Relaxed structures: CaLaSn

One point defect at a time was put into CaLaSn: La vacancy; Ca vacancy; Sn-on-Ca antisite. The perfect cell has 36 atoms. Its lattice was held, and the atoms relaxed.

A neutral La vacancy in CaLaSn (P63/mmc), 36-atom cell, relaxed in PBE:
{"group": "P-31m", "cell": {"a": 9.537, "c": 14.364}, "sites": [["Ca", "6k", 0, 0.2896, 0.8977], ["Ca", "6k", 0, 0.3387, 0.3742], ["La", "1b", 0, 0, 0.5], ["La", "2c", "1/3", "2/3", 0], ["La", "2d", "1/3", "2/3", 0.5], ["La", "2e", 0, 0, 0.262], ["La", "4h", "1/3", "2/3", 0.2439], ["Sn", "6k", 0, 0.3279, 0.6247], ["Sn", "6k", 0, 0.3658, 0.1306]]}

A neutral Ca vacancy in CaLaSn (P63/mmc), 36-atom cell, relaxed in PBE:
{"group": "P-62m", "cell": {"a": 9.537, "c": 14.364}, "sites": [["Ca", "1b", 0, 0, 0.5], ["Ca", "2c", "1/3", "2/3", 0], ["Ca", "2d", "1/3", "2/3", 0.5], ["Ca", "6i", 0, 0.6562, 0.2466], ["La", "6i", 0, 0.2938, 0.1188], ["La", "6i", 0, 0.3285, 0.3749], ["Sn", "2e", 0, 0, 0.257], ["Sn", "3f", 0, 0.6695, 0], ["Sn", "3g", 0, 0.6658, 0.5], ["Sn", "4h", "1/3", "2/3", 0.2515]]}

A neutral Sn-on-Ca antisite in CaLaSn (P63/mmc), 36-atom cell, relaxed in PBE:
{"group": "P-62m", "cell": {"a": 9.537, "c": 14.364}, "sites": [["Ca", "1b", 0, 0, 0.5], ["Ca", "2c", "1/3", "2/3", 0], ["Ca", "2d", "1/3", "2/3", 0.5], ["Ca", "6i", 0, 0.6552, 0.2456], ["La", "6i", 0, 0.3001, 0.1183], ["La", "6i", 0, 0.3273, 0.3735], ["Sn", "1a", 0, 0, 0], ["Sn", "2e", 0, 0, 0.2573], ["Sn", "3f", 0, 0.6543, 0], ["Sn", "3g", 0, 0.6668, 0.5], ["Sn", "4h", "1/3", "2/3", 0.2523]]}
